Computed properties of Ti2Mo2AlN3 (P63mc)

Ti2Mo2AlN3 was derived from Ti2Cr2AlN3 (P63mc; itself made from Ti4AlN3 by substitution) by replacing Cr by Mo.

PBE: plane-wave DFT (VASP), gave the structure
PET-OMat-S: machine-learned potential, relaxed for itself

Computing times, on virtual CPUs of a shared server
Method | k-points | One run
PBE (VASP) | 13×13×2 | 3.7 min on 4 CPUs
r2SCAN+rVV10 (VASP) | 13×13×2 | 11 min on 8 CPUs
PET-OMat-S | n/a | under 1 s on 1 CPU
One run is the wall time to compute the 16-atom cell from scratch, at fixed geometry with those k-points, plus any analysis of its bands, orbitals and charges, which differs between methods.

The density of states is a broadened average over interpolated bands, and can be 20% or more from the value at the Fermi level itself.

data_Ti2Mo2AlN3
_symmetry_space_group_name_H-M 'P63mc'
_symmetry_Int_Tables_number 186
_cell_length_a 3.052
_cell_length_b 3.052
_cell_length_c 23.231
_cell_angle_alpha 90
_cell_angle_beta 90
_cell_angle_gamma 120
loop_
_atom_site_label
_atom_site_fract_x
_atom_site_fract_y
_atom_site_fract_z
N1 0.6667 0.3333 0.1047
N2 0 0 0.002
N3 0.6667 0.3333 0.3886
Al1 0.3333 0.6667 0.2485
Ti1 0.3333 0.6667 0.0572
Ti2 0 0 0.3485
Mo1 0.3333 0.6667 0.4458
Mo2 0 0 0.1546

Method | Formation energy (eV/atom) | Volume per atom (Å³) | Bulk modulus (GPa) | Density of states within 0.4 eV of E_F (states/eV per atom)
PBE | −0.825 | 11.71 | n/a | 0.59
PET-OMat-S | −0.902 | 11.57 | 208 | n/a

It has no band gap in PBE, and the states at the Fermi level are mainly Mo d and Ti d. Local-orbital PBEsol in the program SIESTA disagrees on the formation energy, giving −1.133 eV/atom.

At 0 K, PET-OMat-S finds it unstable, with imaginary vibration in a supercell of 64 atoms (down to 121i cm⁻¹).